Nb3CrN4 (Pmm2)

Nb3CrN4 was modelled from Nb3MoN4 (Pmm2; itself made from NbN by substitution) by replacing Mo by Cr.

Method
Structure relaxed by PBEsol in the program VASP. Relaxed separately: the machine-learned potential MACE-MPA-0.

Computing times, on virtual CPUs of a shared server
Method | k-points | One run
PBEsol (VASP) | 13×7×7 | 2.5 min on 2 CPUs
LAK (VASP) | 13×7×7 | 7.8 min on 2 CPUs
MACE-MPA-0 | n/a | under 1 s on 1 CPU
One run is the wall time to compute the 8-atom cell from scratch, at fixed geometry with those k-points, plus any analysis of its bands, orbitals and charges, which differs between methods.

The density of states is a broadened average over interpolated bands, and can be 20% or more from the value at the Fermi level itself. The properties listed below are for a state with no moment on Cr.

Structure
The crystal is orthorhombic (Pmm2). Its primitive cell in POSCAR format:
Nb3CrN4
1.0
0 2.8896 0
5.5739 0 0
0 0 -4.968
N Nb Cr
4 3 1
Direct
0.5 0.7572 0.1613
0.5 0.2428 0.1613
0 0.7589 0.6723
0 0.2411 0.6723
0 0.5 0.3325
0 0 0.3346
0.5 0.5 0.8327
0.5 0 0.833

Properties
Formation energy (eV/atom): PBEsol gives −1.138, MACE-MPA-0 gives −0.858
Volume per atom (Å³): PBEsol gives 10.00, MACE-MPA-0 gives 10.47
Bulk modulus (GPa): MACE-MPA-0 gives 311
Density of states at E_F (states/eV per atom): PBEsol gives 0.36

It has no band gap in PBEsol, and the states at the Fermi level are mainly Cr d and Nb d.

Stability
At 0 K, MACE-MPA-0 finds no imaginary vibration in a supercell of 32 atoms.